Computed properties of BaPdAgIn (R3m)

The starting structure is a calculated one from the Alexandria database (agm005212275).

Method
Our DFT code relaxed the cell in r2SCAN, with our DFT code's soft PAW datasets, plane waves to 500 eV, Gaussian smearing of 0.1 eV. A copy was also relaxed with the hybrid HSE06 (our DFT code).

Computing times, on virtual CPUs of a shared AMD EPYC server
Method | k-points | One run
r2SCAN (our DFT code) | 9×9×9 | 74 s on 1 CPU
TPSS (VASP) | 9×9×9 | not given
r2SCAN-L (VASP) | 9×9×9 | not given
HSE06 (our DFT code) | 7×7×7 | 46 s on 4 CPUs
HISS+SOC (our DFT code) | 7×7×7 | 3.1 min on 12 CPUs
One run is the wall time to compute the 4-atom cell from scratch, at fixed geometry with those k-points, plus any analysis of its bands, orbitals and charges, which differs between methods.

The plasma energy is the unscreened one, from the bands' slopes on the Fermi surface, which was sampled on a fine grid of its own, and not on the k-mesh. It is not the plasmon's energy, which is shifted by transitions between bands. Among metals that have been measured, Drude fits to optical data mostly come within 10% of such values for simple and noble metals. They are up to about 40% lower for transition metals and their compounds, and lower still for strongly correlated ones. The mean over directions is a root mean square, and can be far from the value in any one direction: here the values in the basal plane and along c differ by a factor of up to 2.5. The resistivity is only the part that phonons cause in a perfect, ordered crystal, by the Boltzmann equation with harmonic phonons and no thermal expansion. In tests, half of 74 compounds measured 1.1 to 2 times r2SCAN's value, or 1.2 to 2.1 times PBEsol's, in part from their defects. A quarter measured more, carbides often several times as much, and a few about a third less than was computed. The mean over directions is the inverse of the mean conductivity, and is near a polycrystal's value. HSE06 tends to make a metal's bands too wide and its moments too large, so a GGA is often nearer to measurement.

Structure
The crystal is trigonal (R3m). Its primitive cell in extended XYZ format, in Å:
4
Lattice="4.7478 0 0 -2.3739 -4.1117 0 0 2.7412 -5.6182" pbc="T T T"
Pd 0 0 -3.261
Ag 2.374 -1.371 -2.32
In 2.374 1.371 -3.033
Ba 0 0 -0.013

Properties
Property | r2SCAN | HSE06
Formation energy (eV/atom) | −0.505 | −0.548
Volume per atom (Å³) | 27.42 | 27.78
Resistivity from phonons at 300 K (mean over directions), in μΩ cm | 21.0 | n/a
Drude plasma energy (mean over directions), in eV | 4.90 | n/a

It has no band gap in r2SCAN. It has none in HSE06 or HISS+SOC either.

Stability
At 0 K, r2SCAN finds no imaginary vibration in a supercell of 256 atoms.